Crystal record: VTa2NbS8 (Pmmm)

VTa2NbS8 was modelled from VTa2NbO8 (Pmmm; itself made from NbO2 by substitution) by replacing O by S.

Method
PBEsol: plane-wave DFT (Quantum ESPRESSO), gave the structure
PBE+U: local-orbital DFT (GPAW; U = 3.25 eV on V 3d), at the PBEsol geometry
r2SCAN: meta-GGA DFT (VASP), at the PBEsol geometry

Computing times, on virtual CPUs of a shared server
Method | k-points | One run
PBEsol (Quantum ESPRESSO) | 9×4×4 | 3.8 min on 16 CPUs
PBE+U (GPAW) | 9×4×4 | not given
r2SCAN (VASP) | 9×4×4 | not given
One run is the wall time to compute the 12-atom cell from scratch, at fixed geometry with those k-points, plus any analysis of its bands, orbitals and charges, which differs between methods.

The density of states is a broadened average over interpolated bands, and can be 20% or more from the value at the Fermi level itself. The formation energy's elemental references include the S8 molecule. The spins were started parallel, and another order may lie lower.

Structure
The crystal is orthorhombic (Pmmm). Its primitive cell in extended XYZ format, in Å:
12
Lattice="3.2792 0 0 0 8.331 0 0 0 8.3842" pbc="T T T"
S 0 0 2.458
S 1.64 2.512 4.192
S 0 0 5.927
S 1.64 5.819 4.192
S 0 4.166 6.622
S 1.64 6.593 0
S 0 4.166 1.763
S 1.64 1.738 0
V 0 4.166 4.192
Nb 0 0 0
Ta 1.64 0 4.192
Ta 1.64 4.166 0

Properties
Property | PBEsol | PBE+U | r2SCAN
Formation energy (eV/atom) | −0.924 | n/a | n/a
Spin moment per atom (μB) | 0.07 | 0.16 | 0.17
Volume per atom (Å³) | 19.09 | n/a | n/a
Density of states within 0.4 eV of E_F (states/eV per atom) | 0.56 | 0.39 | 0.43

It has no band gap in PBEsol, and the states at the Fermi level are mainly V d, S p and Ta d.